CoBNO (Pmc21)

This crystal was derived from MnBNO (Pmc21) by replacing Mn by Co.

The geometry is from PBEsol (VASP, 520 eV cutoff) under symmetry constraints. Single-point runs followed with r2SCAN (VASP). Values from the machine-learned potential MACE-MPA-0 follow a separate relaxation.

Computing times, on virtual CPUs of a shared Intel Xeon server
Method | k-points | One run
PBEsol (VASP) | 15×7×10 | 2.9 min on 2 CPUs
r2SCAN (VASP) | 15×7×10 | 7.6 min on 4 CPUs
HSE06 (VASP) | 8×4×5 | 67 min on 16 CPUs
MACE-MPA-0 | n/a | under 1 s on 1 CPU
One run is the wall time to compute the 8-atom cell from scratch, at fixed geometry with those k-points, plus any analysis of its bands, orbitals and charges, which differs between methods.

The density of states is a broadened average over interpolated bands, and can be 20% or more from the value at the Fermi level itself. Bulk CoBNO was computed with parallel spins. At its relaxed geometry under PBEsol, the lower of two antiparallel starts ends about 90 meV per magnetic atom higher, and no other order was tried.

data_CoBNO
_symmetry_space_group_name_H-M 'Pmc21'
_symmetry_Int_Tables_number 26
_cell_length_a 2.608
_cell_length_b 5.403
_cell_length_c 4.25
_cell_angle_alpha 90
_cell_angle_beta 90
_cell_angle_gamma 90
loop_
_atom_site_label
_atom_site_fract_x
_atom_site_fract_y
_atom_site_fract_z
B1 0.5 0.6388 0.0195
N1 0 0.2255 0.4307
O1 0.5 0.6121 0.3729
Co1 0 0.1114 0.0142

At 0 K, MACE-MPA-0 finds no imaginary vibration in a supercell of 64 atoms.

Property | Method and value
Formation energy (eV/atom) | PBEsol gives −1.033
Spin moment per atom (μB) | PBEsol gives 0.27, r2SCAN gives 0.35
Volume per atom (Å³) | PBEsol gives 7.49, MACE-MPA-0 gives 8.52
Bulk modulus (GPa) | MACE-MPA-0 gives 197
Density of states at E_F (states/eV per atom) | PBEsol gives 0.25, r2SCAN gives 0.33

It has no band gap in PBEsol, and the states at the Fermi level are mainly Co d. PBEsol+DMFT in the program w2dynamics has no result, as its moments came out too far above those with which the cell was relaxed.